Cubic Pd6Cu2B from first principles

Pd6Cu2B was derived from Pd6Ag2B (I4/mmm) by replacing Ag by Cu.

Structure relaxed by r2SCAN in the program VASP. Also run on that structure: the hybrid HSE06 (VASP). Relaxed separately: PBEsol (VASP) and the machine-learned potential MACE-MPA-0.

Computing times, on virtual CPUs of a shared AMD EPYC server
Method | k-points | One run
r2SCAN (VASP) | 7×7×7 | not given
r2SCAN (GPAW) | 7×7×7 | 11 min on 8 CPUs
PBEsol (VASP) | 7×7×7 | not given
SCAN (VASP) | 7×7×7 | not given
mBEEF (VASP) | 7×7×7 | not given
HSE06 (VASP) | 6×6×6 | not given
HSEsol (VASP) | 6×6×6 | not given
MACE-MPA-0 | n/a | 1.2 s on 1 CPU
One run is the wall time to compute the 9-atom cell from scratch, at fixed geometry with those k-points, plus any analysis of its bands, orbitals and charges, which differs between methods. HSE06 (VASP) takes its exact exchange from every second k-point along each axis. HSEsol (VASP) takes its exact exchange from every second k-point along each axis.

r2SCAN: This metal's shear constants change too much with the k-mesh or smearing to give. HSE06 tends to make a metal's bands too wide and its moments too large, so a GGA is often nearer to measurement. The density of states is a broadened average over interpolated bands, and can be 20% or more from the value at the Fermi level itself.

Formation energy (eV/atom): r2SCAN gives −0.149, PBEsol gives −0.137, MACE-MPA-0 gives −0.165
Volume per atom (Å³): r2SCAN gives 13.85, PBEsol gives 13.50, MACE-MPA-0 gives 14.11
Bulk modulus (GPa): r2SCAN gives 170, PBEsol gives 184, MACE-MPA-0 gives 142
Density of states at E_F (states/eV per atom): r2SCAN gives 0.50, HSE06 gives 0.27, PBEsol gives 0.66
Highest phonon at Γ (cm⁻¹): PBEsol gives 615, MACE-MPA-0 gives 573

It has no band gap in r2SCAN, and the states at the Fermi level are mainly Pd d. It has none in HSE06 or HSEsol either.

At 0 K, PBEsol finds it unstable, with imaginary vibration at the zone centre (down to 49i cm⁻¹).

data_Pd6Cu2B
_symmetry_space_group_name_H-M 'Fm-3m'
_symmetry_Int_Tables_number 225
_cell_length_a 7.93
_cell_length_b 7.93
_cell_length_c 7.93
_cell_angle_alpha 90
_cell_angle_beta 90
_cell_angle_gamma 90
loop_
_atom_site_label
_atom_site_fract_x
_atom_site_fract_y
_atom_site_fract_z
B1 0 0 0
Pd1 0 0 0.2563
Cu1 0.25 0.25 0.25